Relaxed structures: Sn2PtS5Se

In Sn2PtS5Se, every Pt atom was replaced by Ti, Zr or Hf. Each began in the structure of Sn2PtS5Se, and the atoms and the lattice relaxed within its symmetry.

Sn2TiS5Se (P3m1), relaxed in rev-vdW-DF2 (VASP):
{"group": "P3m1", "cell": {"a": 3.63, "c": 17.549}, "sites": [["S", "1b", "1/3", "2/3", 0.2544], ["S", "1b", "1/3", "2/3", 0.92], ["S", "1c", "2/3", "1/3", 0.0913], ["S", "1c", "2/3", "1/3", 0.4052], ["S", "1c", "2/3", "1/3", 0.7537], ["Se", "1b", "1/3", "2/3", 0.5726], ["Sn", "1a", 0, 0, 0.0056], ["Sn", "1a", 0, 0, 0.6676], ["Ti", "1a", 0, 0, 0.3295]]}

Sn2ZrS5Se (P3m1), relaxed in rev-vdW-DF2 (VASP):
{"group": "P3m1", "cell": {"a": 3.704, "c": 17.689}, "sites": [["S", "1b", "1/3", "2/3", 0.2482], ["S", "1b", "1/3", "2/3", 0.9179], ["S", "1c", "2/3", "1/3", 0.0849], ["S", "1c", "2/3", "1/3", 0.4108], ["S", "1c", "2/3", "1/3", 0.7561], ["Se", "1b", "1/3", "2/3", 0.5793], ["Sn", "1a", 0, 0, 0.0013], ["Sn", "1a", 0, 0, 0.6721], ["Zr", "1a", 0, 0, 0.3293]]}

Sn2HfS5Se (P3m1), relaxed in rev-vdW-DF2 (VASP):
{"group": "P3m1", "cell": {"a": 3.689, "c": 17.759}, "sites": [["Hf", "1a", 0, 0, 0.3293], ["S", "1b", "1/3", "2/3", 0.2495], ["S", "1b", "1/3", "2/3", 0.918], ["S", "1c", "2/3", "1/3", 0.0849], ["S", "1c", "2/3", "1/3", 0.4093], ["S", "1c", "2/3", "1/3", 0.7561], ["Se", "1b", "1/3", "2/3", 0.5794], ["Sn", "1a", 0, 0, 0.0014], ["Sn", "1a", 0, 0, 0.6721]]}

Sn2ZrS5Se (P3m1), held on the lattice of Sn2PtS5Se, relaxed in rev-vdW-DF2 (VASP):
{"group": "P3m1", "cell": {"a": 3.675, "c": 16.825}, "sites": [["S", "1b", "1/3", "2/3", 0.2437], ["S", "1b", "1/3", "2/3", 0.9129], ["S", "1c", "2/3", "1/3", 0.088], ["S", "1c", "2/3", "1/3", 0.4149], ["S", "1c", "2/3", "1/3", 0.7614], ["Se", "1b", "1/3", "2/3", 0.5761], ["Sn", "1a", 0, 0, 0.0004], ["Sn", "1a", 0, 0, 0.6733], ["Zr", "1a", 0, 0, 0.3291]]}
